Relaxed structures: WN

One point defect at a time was put into WN: N vacancy; W vacancy. The perfect cell has 36 atoms. Its lattice was held, and the atoms relaxed.

A neutral N vacancy in WN (P-6m2), 36-atom cell, relaxed in PBE:
{"group": "R3m", "cell": {"a": 8.604, "c": 17.414}, "sites": [["N", "3a", 0, 0, 0.1103], ["N", "3a", 0, 0, 0.2794], ["N", "3a", 0, 0, 0.4475], ["N", "3a", 0, 0, 0.615], ["N", "3a", 0, 0, 0.9409], ["N", "18c", 0.0006, 0.3322, 0.9442], ["N", "18c", 0.0018, 0.3336, 0.4442], ["W", "9b", 0.2196, 0.1098, 0.8593], ["W", "9b", 0.2204, 0.1102, 0.6958], ["W", "9b", 0.2208, 0.1104, 0.3615], ["W", "9b", 0.2213, 0.4426, 0.8609], ["W", "9b", 0.2219, 0.4437, 0.195], ["W", "9b", 0.2219, 0.4437, 0.6939]]}

A neutral W vacancy in WN (P-6m2), 36-atom cell, relaxed in PBE:
{"group": "R3m", "cell": {"a": 8.604, "c": 17.414}, "sites": [["N", "9b", 0.1071, 0.5536, 0.8348], ["N", "9b", 0.1075, 0.5538, 0.6631], ["N", "9b", 0.109, 0.5545, 0.4989], ["N", "9b", 0.1091, 0.5546, 0.336], ["N", "9b", 0.1094, 0.2188, 0.3304], ["N", "9b", 0.1102, 0.2204, 0.5038], ["W", "3a", 0, 0, 0.2408], ["W", "3a", 0, 0, 0.4118], ["W", "3a", 0, 0, 0.5839], ["W", "3a", 0, 0, 0.7517], ["W", "3a", 0, 0, 0.9227], ["W", "18c", 0.0003, 0.3317, 0.4171], ["W", "18c", 0.0005, 0.3346, 0.917]]}
